Computed properties of YHf4Mn5 (P4/mmm)

This crystal was modelled from YHf4Co5 (P4/mmm) by replacing Co by Mn.

Method
We optimised the atoms and lattice with plane-wave r2SCAN in VASP, keeping the symmetry. We then ran MVS (VASP) on the result. For comparison we relaxed it with PBEsol (VASP) and the machine-learned potential PET-OMat-S.

Computing times, on virtual CPUs of a shared Intel Xeon server
Method | k-points | One run
r2SCAN (VASP) | 10×10×2 | 49 min on 16 CPUs
PBEsol (VASP) | 10×10×2 | 12 min on 16 CPUs
MVS (VASP) | 10×10×2 | 28 min on 16 CPUs
PET-OMat-S | n/a | under 1 s on 1 CPU
One run is the wall time to compute the 10-atom cell from scratch, at fixed geometry with those k-points, plus any analysis of its bands, orbitals and charges, which differs between methods.

r2SCAN tends to overstate a metal's moments. The formation energy's elemental references include antiferromagnetic fcc Mn. Optical values are for the mean permittivity over polarisations, from direct transitions, broadened by 0.1 eV or more, and lack excitons, local fields and phonons. They have a k-mesh of their own (14×14×4), which can leave them a few per cent off. Free electrons have Gaussian fillings of 0.2 eV here, and an assumed damping of 0.1 eV. In tests on known metals, the reflectance of orange or red light was typically 5 points off, but up to 30 in coloured ones such as copper and gold. In tests on known crystals, the index and extinction at 193 nm were typically 0.1 off, and at times 0.6. MVS is the meta-GGA “made very simple”, a forerunner of SCAN. The spins were started parallel, and another order may lie lower.

Structure
The crystal is tetragonal (P4/mmm). Its primitive cell in POSCAR format:
YHf4Mn5
1.0
3.2108 0 0
0 3.2108 0
0 0 17.1881
Mn Y Hf
5 1 4
Direct
0.5 0.5 0.5
0.5 0.5 0.1255
0.5 0.5 0.8745
0.5 0.5 0.3134
0.5 0.5 0.6866
0 0 0
0 0 0.2246
0 0 0.7754
0 0 0.4003
0 0 0.5997

Properties
Property | r2SCAN | PBEsol | PET-OMat-S | MVS
Formation energy (eV/atom) | −0.025 | −0.038 | −0.066 | n/a
Spin moment per atom (μB) | 0.86 | 0.48 | n/a | 1.27
Volume per atom (Å³) | 17.72 | 15.94 | 16.65 | n/a
Reflectance at 589 nm (%) | 47.5 | 51.6 | n/a | n/a
Refractive index at 589 nm | 3.01 | 3.46 | n/a | n/a
Extinction coefficient at 193 nm | 2.42 | 2.82 | n/a | n/a

It has no band gap in r2SCAN.

Stability
At 0 K, PET-OMat-S finds no imaginary vibration in a supercell of 40 atoms.